Crystal record: Ta2VS6 (P-31m)

Ta2VS6 was modelled from TaS2 (P-3m1) by replacing 33.3% of the Ta by Cr in an ordered pattern, then replacing Cr by V.

How was it computed?
Structure relaxed by rev-vdW-DF2 in the program VASP. Also run on that structure: MS0 (VASP). Relaxed separately: r2SCAN+D3(BJ) (VASP).

Computing times, on virtual CPUs of a shared AMD EPYC server
Method | k-points | One run
rev-vdW-DF2 (VASP) | 7×7×6 | not given
MS0 (VASP) | 7×7×6 | not given
r2SCAN+D3(BJ) (VASP) | 7×7×6 | not given
PBEsol+DMFT (w2dynamics) | 6×6×6 | 8.8 min on 8 CPUs
One run is the wall time to compute the 9-atom cell from scratch, at fixed geometry with those k-points, plus any analysis of its bands, orbitals and charges, which differs between methods. DMFT's k-points and times are for primitive cells, which can have fewer atoms, and one run covers its bands and all the iterations of its loop.

The formation energy's elemental references include the S8 molecule. MS0 is the first meta-GGA “made simple”. The density of states is a broadened average over interpolated bands, and can be 20% or more from the value at the Fermi level itself. The spins were started parallel, and another order may lie lower.

Where are the atoms?
The crystal is trigonal (P-31m). Its primitive cell in fractional coordinates:
a, b, c = 5.768, 5.768, 5.831 Å; α, β, γ = 90°, 90°, 120°
S 0.326 0 0.2575
S 0.674 0.674 0.2575
S 0 0.326 0.2575
S 0 0.674 0.7425
S 0.326 0.326 0.7425
S 0.674 0 0.7425
V 0 0 0
Ta 0.3333 0.6667 0
Ta 0.6667 0.3333 0

What does the calculation predict?
Formation energy (eV/atom): rev-vdW-DF2 gives −1.140
Spin moment per atom (μB): rev-vdW-DF2 gives 0.15, MS0 gives 0.23, r2SCAN+D3(BJ) gives 0.30
Volume per atom (Å³): rev-vdW-DF2 gives 18.67
Density of states at E_F (states/eV per atom): rev-vdW-DF2 gives 0.51, MS0 gives 0.33, r2SCAN+D3(BJ) gives 0.33

It has no band gap in rev-vdW-DF2, and the states at the Fermi level are mainly V d, Ta d and S p. The hybrid HSE06+D3(BJ) in the program VASP has no result, as it failed a test of convergence. Dynamical mean-field theory (PBEsol+DMFT in w2dynamics; U = 4.9 eV and J = 0.64 eV on V d; a static U of 3 eV on S p) describes the paramagnet at 600 K. Such results depend on U and J, and some true Mott insulators stay metals. The paramagnet is a bad metal, in which d electrons of V scatter too strongly to form quasiparticles, so it has no mass enhancement. It has unscreened d moments of up to 1.7 μB.